SnHgTeSe (Cm)

SnHgTeSe was derived from MgHgSe2 (Cm) by replacing 50% of the Se by Te in an ordered pattern, then replacing Mg by Sn.

We optimised the atoms and lattice with plane-wave r2SCAN in our DFT code, keeping the symmetry. For comparison we relaxed it with the hybrid HSE06 (our DFT code) and PBEsol (our DFT code).

Computing times, on virtual CPUs of a shared AMD EPYC server
Method | k-points | One run
r2SCAN (our DFT code) | 6×6×3 | 1.8 min on 1 CPU
PBEsol (our DFT code) | 6×6×3 | 67 s on 1 CPU
mBJ (VASP) | 6×6×3 | not given
mTASK (VASP) | 6×6×3 | not given
B1WC (VASP) | 3×3×2 | not given
HSE06 (our DFT code) | 4×4×2 | 72 s on 2 CPUs
One run is the wall time to compute the 8-atom cell from scratch, at fixed geometry with those k-points, plus any analysis of its bands, orbitals and charges, which differs between methods. Semilocal runs correct the energies, forces and stresses of HSE06 (our DFT code) for a coarse k-mesh, and a single run's time leaves them out.

The cell's proportions changed by 34% as it relaxed. A machine-learned potential finds that this structure, once disturbed, distorts and gains at least 24 meV per atom. Spin-orbit coupling is left out of the properties listed below, though the crystal holds Hg and Te. The HSE06 k-mesh is coarse, which can put its gap about 0.05 eV off.

Band gap (eV): r2SCAN gives 0.47, HSE06 gives 0.81, PBEsol gives 0.35
Formation energy (eV/atom): r2SCAN gives −0.192, HSE06 gives −0.218, PBEsol gives −0.164
Volume per atom (Å³): r2SCAN gives 33.13, HSE06 gives 33.26, PBEsol gives 31.48
Harmonic-mean electron mass (m_e): r2SCAN gives 0.362, PBEsol gives 0.251
Harmonic-mean hole mass (m_e): r2SCAN gives 0.61, HSE06 gives 0.60, PBEsol gives 0.83

In r2SCAN the gap is indirect.

At 0 K, r2SCAN finds a vibration that is very soft or unstable.

The crystal is monoclinic (Cm). Its primitive cell in JSON:
{"lattice_angstrom": [[8.0176, -2.3093, 0.9646], [8.0176, 2.3093, 0.9646], [-0.4946, 0.0, 7.0973]], "species": ["Sn", "Sn", "Te", "Te", "Se", "Se", "Hg", "Hg"], "fractional": [[0.9981, 0.9981, 0.0513], [0.2379, 0.2379, 0.8191], [0.055, 0.055, 0.6509], [0.3124, 0.3124, 0.43], [0.5893, 0.5893, 0.152], [0.8314, 0.8314, 0.895], [0.4861, 0.4861, 0.4909], [0.752, 0.752, 0.2411]]}